Relaxed structures: HfTiSe4

In HfTiSe4, every Ti atom was replaced by V, Zr or Mo. Each began in the structure of HfTiSe4, and the atoms and the lattice relaxed within its symmetry.

HfVSe4 (P4/mmm), spin-polarized, unstable to distortion according to a learned potential, relaxed in PBE (VASP):
{"group": "P4/mmm", "cell": {"a": 4.537, "c": 6.387}, "sites": [["Hf", "1d", 0.5, 0.5, 0.5], ["Se", "4i", 0, 0.5, 0.2423], ["V", "1a", 0, 0, 0]]}

HfZrSe4 (P-4m2), unstable to distortion according to a learned potential, relaxed in PBE (VASP):
{"group": "P-4m2", "cell": {"a": 4.629, "c": 6.742}, "sites": [["Hf", "1c", 0.5, 0.5, 0.5], ["Se", "2g", 0, 0.5, 0.2033], ["Se", "2g", 0, 0.5, 0.7003], ["Zr", "1a", 0, 0, 0]]}

HfMoSe4 (P-4m2), spin-polarized, unstable to distortion according to a learned potential, relaxed in PBE (VASP):
{"group": "P-4m2", "cell": {"a": 4.537, "c": 6.481}, "sites": [["Hf", "1c", 0.5, 0.5, 0.5], ["Mo", "1a", 0, 0, 0], ["Se", "2g", 0, 0.5, 0.2139], ["Se", "2g", 0, 0.5, 0.7282]]}

HfZrSe4 (P-4m2), held on the lattice of HfTiSe4, relaxed in PBE (VASP):
{"group": "P-4m2", "cell": {"a": 4.542, "c": 6.622}, "sites": [["Hf", "1c", 0.5, 0.5, 0.5], ["Se", "2g", 0, 0.5, 0.2084], ["Se", "2g", 0, 0.5, 0.7054], ["Zr", "1a", 0, 0, 0]]}
